Relaxed structures: Pd3Te4

In Pd3Te4, one Pd atom in 12 (4-fold site) was replaced by Ni, Cu or Pt. All runs used one cell of 28 atoms, in which the atoms and the lattice relaxed.

Pd3Te4 (I41/amd), relaxed in r2SCAN:
{"group": "I4_1/amd", "origin": 2, "cell": {"a": 7.946, "c": 11.272}, "sites": [["Pd", "4b", 0, 0.25, 0.375], ["Pd", "8c", 0, 0, 0], ["Te", "16h", 0, 0.0187, 0.7601]]}

Pd3Te4 (I41/amd), relaxed in PBEsol:
{"group": "I4_1/amd", "origin": 2, "cell": {"a": 7.867, "c": 11.155}, "sites": [["Pd", "4b", 0, 0.25, 0.375], ["Pd", "8c", 0, 0, 0], ["Te", "16h", 0, 0.019, 0.7601]]}

Pd3Te4 (I41/amd), relaxed in r2SCAN+rVV10:
{"group": "I4_1/amd", "origin": 2, "cell": {"a": 7.906, "c": 11.216}, "sites": [["Pd", "4b", 0, 0.25, 0.375], ["Pd", "8c", 0, 0, 0], ["Te", "16h", 0, 0.0183, 0.7599]]}

Ni substituting for Pd (4-fold site) in Pd3Te4 (I41/amd), 1 in 12, relaxed in r2SCAN:
{"group": "P-4m2", "cell": {"a": 7.91, "c": 11.222}, "sites": [["Ni", "1d", 0, 0, 0.5], ["Pd", "1b", 0.5, 0.5, 0], ["Pd", "2g", 0, 0.5, 0.7507], ["Pd", "4j", 0, 0.248, 0.1284], ["Pd", "4k", 0.2469, 0.5, 0.378], ["Te", "4j", 0, 0.2321, 0.8867], ["Te", "4j", 0, 0.2577, 0.3728], ["Te", "4k", 0.2304, 0.5, 0.1378], ["Te", "4k", 0.2694, 0.5, 0.6168]]}

Ni substituting for Pd (4-fold site) in Pd3Te4 (I41/amd), 1 in 12, relaxed in PBEsol:
{"group": "P-4m2", "cell": {"a": 7.831, "c": 11.107}, "sites": [["Ni", "1d", 0, 0, 0.5], ["Pd", "1b", 0.5, 0.5, 0], ["Pd", "2g", 0, 0.5, 0.7507], ["Pd", "4j", 0, 0.2481, 0.1286], ["Pd", "4k", 0.2465, 0.5, 0.3778], ["Te", "4j", 0, 0.232, 0.8868], ["Te", "4j", 0, 0.2582, 0.3725], ["Te", "4k", 0.2303, 0.5, 0.1376], ["Te", "4k", 0.2699, 0.5, 0.6169]]}

Ni substituting for Pd (4-fold site) in Pd3Te4 (I41/amd), 1 in 12, relaxed in r2SCAN+rVV10:
{"group": "P-4m2", "cell": {"a": 7.869, "c": 11.165}, "sites": [["Ni", "1d", 0, 0, 0.5], ["Pd", "1b", 0.5, 0.5, 0], ["Pd", "2g", 0, 0.5, 0.7507], ["Pd", "4j", 0, 0.248, 0.1285], ["Pd", "4k", 0.2467, 0.5, 0.3779], ["Te", "4j", 0, 0.2326, 0.8866], ["Te", "4j", 0, 0.2573, 0.373], ["Te", "4k", 0.2309, 0.5, 0.1375], ["Te", "4k", 0.2691, 0.5, 0.6171]]}

Cu substituting for Pd (4-fold site) in Pd3Te4 (I41/amd), 1 in 12, relaxed in r2SCAN:
{"group": "P-4m2", "cell": {"a": 7.936, "c": 11.26}, "sites": [["Cu", "1d", 0, 0, 0.5], ["Pd", "1b", 0.5, 0.5, 0], ["Pd", "2g", 0, 0.5, 0.7506], ["Pd", "4j", 0, 0.2492, 0.1259], ["Pd", "4k", 0.2493, 0.5, 0.3756], ["Te", "4j", 0, 0.2317, 0.8863], ["Te", "4j", 0, 0.2649, 0.3674], ["Te", "4k", 0.2317, 0.5, 0.1354], ["Te", "4k", 0.2695, 0.5, 0.6156]]}

Cu substituting for Pd (4-fold site) in Pd3Te4 (I41/amd), 1 in 12, relaxed in PBEsol:
{"group": "P-4m2", "cell": {"a": 7.857, "c": 11.142}, "sites": [["Cu", "1d", 0, 0, 0.5], ["Pd", "1b", 0.5, 0.5, 0], ["Pd", "2g", 0, 0.5, 0.7505], ["Pd", "4j", 0, 0.2492, 0.1262], ["Pd", "4k", 0.2489, 0.5, 0.3756], ["Te", "4j", 0, 0.2315, 0.8863], ["Te", "4j", 0, 0.2652, 0.3675], ["Te", "4k", 0.2313, 0.5, 0.1354], ["Te", "4k", 0.2699, 0.5, 0.6156]]}

Cu substituting for Pd (4-fold site) in Pd3Te4 (I41/amd), 1 in 12, relaxed in r2SCAN+rVV10:
{"group": "P-4m2", "cell": {"a": 7.894, "c": 11.202}, "sites": [["Cu", "1d", 0, 0, 0.5], ["Pd", "1b", 0.5, 0.5, 0], ["Pd", "2g", 0, 0.5, 0.7506], ["Pd", "4j", 0, 0.2492, 0.1261], ["Pd", "4k", 0.2491, 0.5, 0.3757], ["Te", "4j", 0, 0.2322, 0.8861], ["Te", "4j", 0, 0.2641, 0.3678], ["Te", "4k", 0.232, 0.5, 0.1352], ["Te", "4k", 0.2691, 0.5, 0.6159]]}

Pt substituting for Pd (4-fold site) in Pd3Te4 (I41/amd), 1 in 12, relaxed in r2SCAN:
{"group": "P-4m2", "cell": {"a": 7.946, "c": 11.261}, "sites": [["Pd", "1b", 0.5, 0.5, 0], ["Pd", "2g", 0, 0.5, 0.75], ["Pd", "4j", 0, 0.249, 0.1257], ["Pd", "4k", 0.25, 0.5, 0.3762], ["Pt", "1d", 0, 0, 0.5], ["Te", "4j", 0, 0.2314, 0.8851], ["Te", "4j", 0, 0.2672, 0.3668], ["Te", "4k", 0.2306, 0.5, 0.136], ["Te", "4k", 0.2685, 0.5, 0.6157]]}

Pt substituting for Pd (4-fold site) in Pd3Te4 (I41/amd), 1 in 12, relaxed in PBEsol:
{"group": "P-4m2", "cell": {"a": 7.87, "c": 11.15}, "sites": [["Pd", "1b", 0.5, 0.5, 0], ["Pd", "2g", 0, 0.5, 0.7501], ["Pd", "4j", 0, 0.2492, 0.1254], ["Pd", "4k", 0.2502, 0.5, 0.3759], ["Pt", "1d", 0, 0, 0.5], ["Te", "4j", 0, 0.231, 0.885], ["Te", "4j", 0, 0.2683, 0.3661], ["Te", "4k", 0.2304, 0.5, 0.1357], ["Te", "4k", 0.2689, 0.5, 0.6155]]}

Pt substituting for Pd (4-fold site) in Pd3Te4 (I41/amd), 1 in 12, relaxed in r2SCAN+rVV10:
{"group": "P-4m2", "cell": {"a": 7.905, "c": 11.206}, "sites": [["Pd", "1b", 0.5, 0.5, 0], ["Pd", "2g", 0, 0.5, 0.75], ["Pd", "4j", 0, 0.249, 0.1257], ["Pd", "4k", 0.25, 0.5, 0.3761], ["Pt", "1d", 0, 0, 0.5], ["Te", "4j", 0, 0.2318, 0.8849], ["Te", "4j", 0, 0.2671, 0.3668], ["Te", "4k", 0.2311, 0.5, 0.1356], ["Te", "4k", 0.2681, 0.5, 0.6158]]}
